Computed properties of PtNi2CoAl2 (P4mm)

PtNi2CoAl2 was derived from PtNi2CuAl2 (P4mm; itself made from NiAl by substitution) by replacing Cu by Co.

How was it computed?
Structure relaxed by PBE in the program VASP. Relaxed separately: the machine-learned potential PET-OMat-S.

Computing times, on virtual CPUs of a shared server
Method | k-points | One run
PBE (VASP) | 12×12×4 | 3.8 min on 2 CPUs
PET-OMat-S | n/a | under 1 s on 1 CPU
One run is the wall time to compute the 6-atom cell from scratch, at fixed geometry with those k-points, plus any analysis of its bands, orbitals and charges, which differs between methods.

The plasma energy is the unscreened one, from the bands' slopes on the Fermi surface, which was sampled on a fine grid of its own, and not on the k-mesh. It is not the plasmon's energy, which is shifted by transitions between bands. Among metals that have been measured, Drude fits to optical data mostly come within 10% of such values for simple and noble metals. They are up to about 40% lower for transition metals and their compounds, and lower still for strongly correlated ones. The mean over directions is a root mean square. Spin-orbit coupling can matter with Pt: in tests on metals with 5d elements, it lowered the plasma energy by 5% typically and 17% at most. Bulk PtNi2CoAl2 was computed with parallel spins. At its relaxed geometry under PBE, the lower of two antiparallel starts ends within 15 meV per magnetic atom, so the true order is left open.

Where are the atoms?
Tetragonal, P4mm (No. 99), with a = 2.865 Å, c = 9.088 Å
Al 1b (1/2, 1/2, 0.161), 1b (1/2, 1/2, 0.836)
Ni 1a (0, 0, 0.999), 1a (0, 0, 0.689)
Co 1a (0, 0, 0.316)
Pt 1b (1/2, 1/2, 0.499)

What does the calculation predict?
Formation energy (eV/atom): PBE gives −0.438, PET-OMat-S gives −0.437
Spin moment per atom (μB): PBE gives 0.24
Volume per atom (Å³): PBE gives 12.43, PET-OMat-S gives 12.39
Drude plasma energy (mean over directions), in eV: PBE gives 4.29

It has no band gap in PBE, and the states at the Fermi level are mainly Co d and Ni d. The force field EAM has no result, as it relaxes the crystal to another structure.

What is known of its stability?
At 0 K, PET-OMat-S finds no imaginary vibration in a supercell of 24 atoms.